Relaxed structures: Sn2GeSi

In Sn2GeSi, a fraction x of the Ge atoms was replaced by Pb. Every composition used one cell of 8 atoms with 2 of these sites, and the atoms and the lattice relaxed.

Sn2GeSi (C2/m), relaxed in r2SCAN (our DFT code):
{"group": "C2/m", "cell": {"a": 14.058, "b": 4.264, "c": 7.49, "beta": 99.81}, "sites": [["Ge", "4i", 0.0433, 0, 0.8688], ["Si", "4i", 0.2185, 0, 0.9287], ["Sn", "4i", 0.02, 0.5, 0.3221], ["Sn", "4i", 0.2223, 0.5, 0.3835]]}

Sn2GeSi (C2/m), relaxed in PBEsol (our DFT code):
{"group": "C2/m", "cell": {"a": 14.006, "b": 4.251, "c": 7.471, "beta": 99.85}, "sites": [["Ge", "4i", 0.0435, 0, 0.8692], ["Si", "4i", 0.2188, 0, 0.9298], ["Sn", "4i", 0.0198, 0.5, 0.3222], ["Sn", "4i", 0.2225, 0.5, 0.3827]]}

Sn2GeSi (C2/m), relaxed in HSE06 (our DFT code):
{"group": "C2/m", "cell": {"a": 14.055, "b": 4.26, "c": 7.475, "beta": 99.81}, "sites": [["Ge", "4i", 0.0431, 0, 0.8682], ["Si", "4i", 0.2186, 0, 0.9282], ["Sn", "4i", 0.0202, 0.5, 0.3225], ["Sn", "4i", 0.2222, 0.5, 0.384]]}

Sn2GeSi (C2/m), relaxed in HISS (our DFT code):
{"group": "C2/m", "cell": {"a": 13.974, "b": 4.236, "c": 7.426, "beta": 99.82}, "sites": [["Ge", "4i", 0.0429, 0, 0.868], ["Si", "4i", 0.2185, 0, 0.9277], ["Sn", "4i", 0.0203, 0.5, 0.3225], ["Sn", "4i", 0.2221, 0.5, 0.3845]]}

Sn2GeSi (C2/m), relaxed in LDA (CP2K):
{"group": "C2/m", "cell": {"a": 13.821, "b": 4.197, "c": 7.338, "beta": 99.92}, "sites": [["Ge", "4i", 0.0425, 0, 0.8675], ["Si", "4i", 0.2186, 0, 0.9279], ["Sn", "4i", 0.0207, 0.5, 0.3232], ["Sn", "4i", 0.222, 0.5, 0.3852]]}

Sn4PbGeSi2 (Cm), relaxed in PBEsol (our DFT code):
{"group": "Cm", "cell": {"a": 14.52, "b": 4.331, "c": 7.647, "beta": 99.86}, "sites": [["Ge", "2a", 0.0475, 0, 0.8521], ["Pb", "2a", 0.4541, 0.5, 0.1287], ["Si", "2a", 0.216, 0, 0.9216], ["Si", "2a", 0.267, 0.5, 0.0653], ["Sn", "2a", 0.0296, 0.5, 0.346], ["Sn", "2a", 0.2247, 0.5, 0.3882], ["Sn", "2a", 0.2817, 0, 0.618], ["Sn", "2a", 0.4794, 0, 0.68]]}

Sn4PbGeSi2 (Cm), relaxed in HSE06 (our DFT code):
{"group": "Cm", "cell": {"a": 14.527, "b": 4.35, "c": 7.658, "beta": 99.92}, "sites": [["Ge", "2a", 0.0463, 0, 0.8514], ["Pb", "2a", 0.4554, 0.5, 0.1307], ["Si", "2a", 0.2156, 0, 0.9198], ["Si", "2a", 0.2684, 0.5, 0.0686], ["Sn", "2a", 0.0286, 0.5, 0.3442], ["Sn", "2a", 0.224, 0.5, 0.39], ["Sn", "2a", 0.2819, 0, 0.6167], ["Sn", "2a", 0.4796, 0, 0.6785]]}

Sn4PbGeSi2 (Cm), relaxed in HISS (our DFT code):
{"group": "Cm", "cell": {"a": 14.431, "b": 4.328, "c": 7.594, "beta": 99.95}, "sites": [["Ge", "2a", 0.0458, 0, 0.8511], ["Pb", "2a", 0.4559, 0.5, 0.1316], ["Si", "2a", 0.2153, 0, 0.9195], ["Si", "2a", 0.2691, 0.5, 0.0695], ["Sn", "2a", 0.0284, 0.5, 0.3433], ["Sn", "2a", 0.2238, 0.5, 0.3908], ["Sn", "2a", 0.2821, 0, 0.6161], ["Sn", "2a", 0.4796, 0, 0.6782]]}

Sn4PbGeSi2 (Cm), relaxed in LDA (CP2K):
{"group": "Cm", "cell": {"a": 14.235, "b": 4.281, "c": 7.49, "beta": 100.04}, "sites": [["Ge", "2a", 0.0456, 0, 0.8517], ["Pb", "2a", 0.4564, 0.5, 0.1323], ["Si", "2a", 0.216, 0, 0.9206], ["Si", "2a", 0.2693, 0.5, 0.0688], ["Sn", "2a", 0.0283, 0.5, 0.3427], ["Sn", "2a", 0.2237, 0.5, 0.3909], ["Sn", "2a", 0.2817, 0, 0.6155], ["Sn", "2a", 0.479, 0, 0.6774]]}

Sn2PbSi (C2/m), relaxed in PBEsol (our DFT code):
{"group": "C2/m", "cell": {"a": 15.093, "b": 4.473, "c": 7.664, "beta": 99.92}, "sites": [["Pb", "4i", 0.0506, 0, 0.8539], ["Si", "4i", 0.2303, 0, 0.9299], ["Sn", "4i", 0.0306, 0.5, 0.3399], ["Sn", "4i", 0.2208, 0.5, 0.389]]}

Sn2PbSi (C2/m), relaxed in HSE06 (our DFT code):
{"group": "C2/m", "cell": {"a": 15.059, "b": 4.458, "c": 7.774, "beta": 99.81}, "sites": [["Pb", "4i", 0.0479, 0, 0.853], ["Si", "4i", 0.228, 0, 0.9249], ["Sn", "4i", 0.0295, 0.5, 0.3414], ["Sn", "4i", 0.2201, 0.5, 0.39]]}

Sn2PbSi (C2/m), relaxed in LDA (CP2K):
{"group": "C2/m", "cell": {"a": 14.676, "b": 4.381, "c": 7.585, "beta": 100.0}, "sites": [["Pb", "4i", 0.0467, 0, 0.8529], ["Si", "4i", 0.2279, 0, 0.9259], ["Sn", "4i", 0.0289, 0.5, 0.3401], ["Sn", "4i", 0.2203, 0.5, 0.3906]]}
